Cubic BaSrNi2O6 from first principles

BaSrNi2O6 was modelled from SrNiO3 (Pm-3m) by replacing 50% of the Sr by Ba in an ordered pattern.

r2SCAN: meta-GGA DFT (our DFT code), gave the structure
HSE06: hybrid DFT (our DFT code), relaxed for itself
PBEsol: plane-wave DFT (our DFT code), relaxed for itself

Computing times, on virtual CPUs of a shared AMD EPYC server
Method | k-points | One run
r2SCAN (our DFT code) | 8×8×8 | 58 s on 1 CPU
PBEsol (our DFT code) | 8×8×8 | 39 s on 1 CPU
LAK (VASP) | 8×8×8 | not given
TM (VASP) | 8×8×8 | not given
HSE06 (our DFT code) | 8×8×8 | 61 s on 16 CPUs
HSE12s (our DFT code) | 8×8×8 | 39 s on 16 CPUs
RPA@r2SCAN (VASP) | n/a | not given
PBEsol+DMFT (w2dynamics) | 14×14×14 | not given
One run is the wall time to compute the 10-atom cell from scratch, at fixed geometry with those k-points, plus any analysis of its bands, orbitals and charges, which differs between methods. The RPA's time for a cell covers about twenty starts of its program, on the primitive cell and several k-meshes, which count as one run. DMFT's k-points and times are for primitive cells, which can have fewer atoms, and one run covers its bands and all the iterations of its loop.

r2SCAN tends to overstate a metal's moments. HSE06 tends to make a metal's bands too wide and its moments too large, so a GGA is often nearer to measurement. The density of states is a broadened average over interpolated bands, and can be 20% or more from the value at the Fermi level itself. Bulk BaSrNi2O6 was computed with parallel spins. At its relaxed geometry under PBEsol, one antiparallel start ends within 15 meV per magnetic atom, so the true order is left open. That test may not hold for r2SCAN, which finds much larger moments.

The crystal is cubic (Fm-3m). Its primitive cell in POSCAR format:
BaSrNi2O6
1.0
3.8581 0 3.8581
0 3.8581 3.8581
0 -3.8581 3.8581
O Ni Ba Sr
6 2 1 1
Direct
0 0.5 0
0 0 0.5
0.5 0 0
0.5 0.5 0.5
0.5 0 0.5
0.5 0.5 0
0.5 0.25 0.75
0.5 0.75 0.25
0 0 0
0 0.5 0.5

Property | Method and value
Formation energy (eV/atom) | r2SCAN gives −1.687
Spin moment per atom (μB) | r2SCAN gives 0.28, HSE06 gives 0.00, PBEsol gives 0.21
Volume per atom (Å³) | r2SCAN gives 11.49
Density of states within 0.4 eV of E_F (states/eV per atom) | r2SCAN gives 0.79, HSE06 gives 0.30, PBEsol gives 1.04

It has no band gap in r2SCAN, and the states at the Fermi level are mainly O p and Ni d. It has none in HSE06 or HSE12s either. With 10×10×10 k-points in place of 8×8×8, r2SCAN gives a spin moment per atom of 0.25 μB. The machine-learned potential PET-OMat-S disagrees on the volume per atom, giving 12.56 Å³. Dynamical mean-field theory (PBEsol+DMFT in w2dynamics; U = 8.9 eV and J = 0.93 eV on Ni d; a static U of 8 eV on O p) describes the paramagnet at 600 K. Such results depend on U and J, and some true Mott insulators stay metals. The paramagnet is a Fermi liquid. It has a mass enhancement of 1.2 and no large unscreened d moment.

At 0 K, r2SCAN finds it unstable, with imaginary vibration at the zone centre (down to 81i cm⁻¹). The RPA's numerical error is about 5 meV per atom in a crystal with a clear gap and 15 in one without (40 in a magnetic metal), or at times three times that, so it doesn't resolve smaller differences. Its formation energies count from magnetic elements whose own energies can be 0.1 to 0.2 eV per atom off. In RPA@r2SCAN (VASP), at the r2SCAN geometry, this crystal's formation energy from the elements is −1.652 eV/atom.